Monoclinic NbV3Pd8 from first principles

NbV3Pd8 was modelled from TaPd2 (Immm) by replacing 25% of the Ta by Nb in an ordered pattern, then replacing Ta by V.

How was it computed?
The geometry is from PBEsol (420 eV cutoff) under symmetry constraints. Values from the hybrid HSE06 and the machine-learned potential PET-OMat-S follow a separate relaxation.

Computing times, on virtual CPUs of a shared AMD EPYC server
Method | k-points | One run
PBEsol | 7×5×5 | 56 s on 1 CPU
r2SCAN | 7×5×5 | 58 s on 1 CPU
HSE06 | 7×5×5 | 60 s on 8 CPUs
PET-OMat-S | n/a | under 1 s on 1 CPU
One run is the wall time to compute the 12-atom cell from scratch, at fixed geometry with those k-points, plus any analysis of its bands, orbitals and charges, which differs between methods.

HSE06 tends to make a metal's bands too wide and its moments too large, so a GGA is often nearer to measurement. The density of states is a broadened average over interpolated bands, and can be 20% or more from the value at the Fermi level itself.

Where are the atoms?
The crystal is monoclinic (C2/m). Its primitive cell in POSCAR format:
NbV3Pd8
1.0
-2.7209 -3.816 0
-4.0814 1.908 -4.107
4.0814 -1.908 -4.107
Pd Nb V
8 1 3
Direct
0.7489 0.4165 0.912
0 0.6614 0.6614
0.2511 0.912 0.4165
0.5 0.165 0.165
0 0.3386 0.3386
0.2511 0.5835 0.088
0.5 0.835 0.835
0.7489 0.088 0.5835
0 0 0
0.2579 0.2561 0.7439
0.5 0.5 0.5
0.7421 0.7439 0.2561

What is known of its stability?
At 0 K, PBEsol finds no imaginary vibration at the zone centre.

What does the calculation predict?
Property | PBEsol | HSE06 | PET-OMat-S
Formation energy (eV/atom) | −0.339 | −0.382 | −0.309
Volume per atom (Å³) | 14.21 | 14.37 | 14.84
Bulk modulus (GPa) | 222 | n/a | 183
Density of states within 0.4 eV of E_F (states/eV per atom) | 0.79 | 0.59 | n/a
Shear modulus (GPa) | 89 | n/a | 73
Debye temperature from elasticity (K) | 398 | n/a | 363

It has no band gap in PBEsol, and the states at the Fermi level are mainly V d and Pd d. It has none in HSE06 either.